Relaxed structures: Cd4Zn3S5Te2

One point defect at a time was put into Cd4Zn3S5Te2: Te-on-Zn antisite (site 2 of 3); Te-on-Cd antisite (site 2 of 4). The perfect cell has 42 atoms. Its lattice was held, and the atoms relaxed.

A neutral Te-on-Zn antisite (site 2 of 3) in Cd4Zn3S5Te2 (R3m), 42-atom cell, relaxed in r2SCAN:
42
Lattice="6.1791 -3.5675 0 6.1791 3.5675 0 -2.0597 1.1892 24.1066" pbc="T T T"
Zn 4.102 0.02 0.545
Zn 8.2 0.023 0.535
Zn 6.153 3.573 0.545
S 2.034 1.21 1.179
S 6.157 1.202 1.204
S 10.268 1.201 1.179
Zn 4.049 -2.247 3.496
Zn 1.911 1.184 3.496
Zn 6.197 1.179 3.548
S 4.018 2.437 4.042
S 6.116 -1.184 4.154
S 2.023 -1.137 4.154
Te 4.851 1.956 6.394
Zn 6.26 -1.151 6.496
Zn 8.246 2.289 6.496
S 8.005 0.135 7.198
S 4.141 -0.478 7.261
S 0.425 0.221 7.261
Cd 8.23 0.005 9.631
Cd 0.032 0.025 9.752
Cd 4.113 -0.04 9.752
Te 10.276 1.143 11.084
Te 2.088 1.232 11.084
Te 6.187 1.185 11.056
Cd 6.14 1.212 13.848
Cd 2.039 1.207 13.875
Cd 10.272 1.198 13.875
S 6.153 -1.168 14.76
S 4.095 2.392 14.785
S 8.207 2.391 14.76
Cd 6.151 -1.171 17.284
Cd 4.095 2.392 17.307
Cd 8.209 2.393 17.284
S -0.023 0.02 18.181
S 4.09 0.01 18.181
S 8.21 0.017 18.18
Cd -0.026 0.02 20.68
Cd 4.089 0.013 20.68
Cd 8.211 0.016 20.678
Te 2.033 1.207 22.036
Te 6.15 1.206 22.026
Te 10.27 1.203 22.036

A neutral Te-on-Zn antisite (site 2 of 3) in Cd4Zn3S5Te2 (R3m), 42-atom cell, relaxed in PBEsol:
42
Lattice="6.1194 -3.533 0 6.1194 3.533 0 -2.0398 1.1777 23.9393" pbc="T T T"
Zn 8.115 0.026 0.543
Zn 4.064 0.024 0.554
Zn 6.091 3.534 0.554
S 2.011 1.199 1.162
S 6.096 1.191 1.207
S 10.166 1.192 1.162
Zn 4.002 -2.231 3.47
Zn 1.893 1.183 3.47
Zn 6.118 1.179 3.552
S 3.964 2.422 3.993
S 6.048 -1.173 4.127
S 2 -1.118 4.127
Te 4.818 1.929 6.34
Zn 6.207 -1.143 6.446
Zn 8.173 2.262 6.446
S 7.989 0.098 7.116
S 4.113 -0.475 7.229
S 0.428 0.209 7.229
Cd 8.143 0.009 9.533
Cd 0.038 0.024 9.69
Cd 4.078 -0.045 9.69
Te 10.165 1.12 11.01
Te 2.073 1.236 11.01
Te 6.135 1.169 10.99
Cd 2.017 1.197 13.786
Cd 6.081 1.2 13.767
Cd 10.171 1.188 13.786
S 6.091 -1.158 14.656
S 4.055 2.37 14.681
S 8.128 2.37 14.656
Cd 6.089 -1.159 17.164
Cd 4.053 2.371 17.187
Cd 8.128 2.373 17.164
S 8.128 0.018 18.047
S -0.025 0.021 18.052
S 4.049 0.011 18.052
Cd -0.029 0.023 20.526
Cd 4.045 0.013 20.526
Cd 8.127 0.018 20.521
Te 2.011 1.199 21.885
Te 6.087 1.197 21.874
Te 10.166 1.192 21.885

A neutral Te-on-Zn antisite (site 2 of 3) in Cd4Zn3S5Te2 (R3m), 42-atom cell, relaxed in r2SCAN+D4:
42
Lattice="6.1503 -3.5509 0 6.1503 3.5509 0 -2.0501 1.1836 24.0303" pbc="T T T"
Zn 8.157 0.025 0.54
Zn 4.079 0.022 0.551
Zn 6.121 3.558 0.551
S 2.021 1.208 1.178
S 6.123 1.199 1.205
S 10.215 1.197 1.178
Zn 4.023 -2.238 3.489
Zn 1.9 1.186 3.489
Zn 6.155 1.181 3.543
S 3.99 2.431 4.039
S 6.08 -1.175 4.137
S 2.007 -1.127 4.137
Te 4.831 1.946 6.383
Zn 6.233 -1.147 6.468
Zn 8.21 2.277 6.468
S 4.123 -0.484 7.238
S 7.986 0.124 7.157
S 0.43 0.222 7.238
Cd 8.206 -0.003 9.582
Cd 0.031 0.025 9.716
Cd 4.094 -0.039 9.716
Te 6.169 1.173 11.013
Te 10.228 1.137 11.051
Te 2.079 1.227 11.051
Cd 2.03 1.202 13.832
Cd 6.111 1.206 13.792
Cd 10.224 1.192 13.832
S 6.124 -1.16 14.712
S 4.079 2.38 14.74
S 8.167 2.379 14.712
Cd 6.124 -1.165 17.227
Cd 8.171 2.381 17.227
Cd 4.078 2.38 17.253
S -0.022 0.021 18.125
S 4.071 0.008 18.125
S 8.173 0.016 18.123
Cd -0.024 0.02 20.614
Cd 4.07 0.011 20.614
Cd 8.174 0.015 20.611
Te 2.025 1.201 21.975
Te 6.122 1.2 21.964
Te 10.223 1.196 21.975

A neutral Te-on-Cd antisite (site 2 of 4) in Cd4Zn3S5Te2 (R3m), 42-atom cell, relaxed in r2SCAN:
42
Lattice="6.1791 -3.5675 0 6.1791 3.5675 0 -2.0597 1.1892 24.1066" pbc="T T T"
Zn 6.084 -3.513 0.641
Zn 8.148 0.042 0.589
Zn 4.038 0.057 0.589
S 4.022 -2.322 1.238
S 1.973 1.239 1.237
S 6.093 1.239 1.237
Zn 4.046 -2.336 3.556
Zn 1.997 1.23 3.556
Zn 6.112 1.223 3.556
S 1.996 -1.153 4.188
S 6.116 -1.155 4.189
S 4.058 2.416 4.189
Zn 2.026 -1.17 6.505
Zn 6.144 -1.167 6.507
Zn 4.083 2.398 6.507
S -0.025 0.014 7.13
S 4.087 0.02 7.141
S 8.205 0.018 7.141
Cd 0.05 -0.029 9.629
Cd 4.151 0.002 9.646
Cd 8.253 -0.029 9.646
Te 4.168 -2.407 10.951
Te 2.091 1.173 11.017
Te 6.209 1.17 11.017
Cd 4.371 -2.524 13.727
Cd 6.235 1.07 13.808
Cd 2.19 1.2 13.808
S 2.228 -1.286 14.371
S 6.314 -1.265 14.783
S 4.252 2.3 14.783
Te 2.808 -1.621 16.941
Cd 6.276 -1.414 17.334
Cd 4.363 2.407 17.334
S 8.349 -0.195 18.278
S 4.344 0.002 18.278
S 0.134 -0.077 18.374
Cd 3.876 0.129 20.756
Cd 8.005 0.147 20.756
Cd -0.313 0.18 20.755
Te 3.865 -2.231 22.148
Te 1.82 1.313 22.083
Te 5.952 1.335 22.083

A neutral Te-on-Cd antisite (site 2 of 4) in Cd4Zn3S5Te2 (R3m), 42-atom cell, relaxed in PBEsol:
42
Lattice="6.1194 -3.533 0 6.1194 3.533 0 -2.0398 1.1777 23.9393" pbc="T T T"
Zn 6.035 -3.484 0.647
Zn 8.076 0.038 0.593
Zn 4.005 0.053 0.593
S 3.99 -2.304 1.224
S 1.961 1.224 1.222
S 6.04 1.223 1.222
Zn 4.01 -2.315 3.538
Zn 1.98 1.216 3.539
Zn 6.056 1.21 3.539
S 1.979 -1.143 4.16
S 6.058 -1.145 4.16
S 4.021 2.392 4.16
Zn 2.01 -1.16 6.472
Zn 6.086 -1.157 6.474
Zn 4.045 2.374 6.474
S -0.022 0.013 7.084
S 4.049 0.02 7.097
S 8.126 0.017 7.097
Cd 0.053 -0.031 9.558
Cd 4.109 0.01 9.578
Cd 8.165 -0.03 9.578
Te 4.127 -2.383 10.871
Te 2.068 1.162 10.956
Te 6.147 1.161 10.956
Cd 4.331 -2.501 13.618
Cd 6.169 1.061 13.724
Cd 2.166 1.193 13.724
S 2.21 -1.276 14.271
S 6.242 -1.255 14.685
S 4.208 2.287 14.685
Te 2.777 -1.603 16.818
Cd 6.187 -1.415 17.211
Cd 4.319 2.415 17.211
S 8.251 -0.211 18.146
S 4.308 0.026 18.146
S 0.185 -0.107 18.232
Cd 3.841 0.136 20.591
Cd 7.922 0.138 20.591
Cd -0.331 0.191 20.575
Te 1.79 1.292 21.925
Te 5.895 1.337 21.925
Te 3.816 -2.203 21.992

A neutral Te-on-Cd antisite (site 2 of 4) in Cd4Zn3S5Te2 (R3m), 42-atom cell, relaxed in r2SCAN+D4:
42
Lattice="6.1503 -3.5509 0 6.1503 3.5509 0 -2.0501 1.1836 24.0303" pbc="T T T"
Zn 6.052 -3.494 0.642
Zn 8.105 0.044 0.587
Zn 4.014 0.061 0.587
S 3.996 -2.307 1.233
S 1.957 1.237 1.232
S 6.058 1.237 1.232
Zn 4.02 -2.321 3.544
Zn 1.981 1.228 3.545
Zn 6.077 1.222 3.545
S 1.98 -1.143 4.172
S 6.08 -1.145 4.173
S 4.032 2.409 4.173
Zn 2.012 -1.161 6.483
Zn 6.109 -1.158 6.486
Zn 4.058 2.391 6.486
S -0.03 0.018 7.102
S 4.061 0.024 7.114
S 8.16 0.022 7.114
Cd 0.047 -0.027 9.591
Cd 4.124 0.01 9.61
Cd 8.203 -0.025 9.61
Te 4.144 -2.393 10.912
Te 2.074 1.172 10.99
Te 6.172 1.169 10.99
Cd 4.384 -2.531 13.673
Cd 6.229 1.047 13.769
Cd 2.208 1.183 13.769
S 2.245 -1.296 14.311
S 6.308 -1.276 14.748
S 4.259 2.277 14.748
Te 2.823 -1.63 16.876
Cd 6.285 -1.437 17.289
Cd 4.387 2.378 17.289
S 8.345 -0.206 18.225
S 4.351 -0.022 18.225
S 0.189 -0.109 18.337
Cd 3.817 0.15 20.679
Cd -0.355 0.205 20.687
Cd 7.929 0.17 20.679
Te 1.776 1.329 22.016
Te 5.888 1.348 22.016
Te 3.807 -2.198 22.085
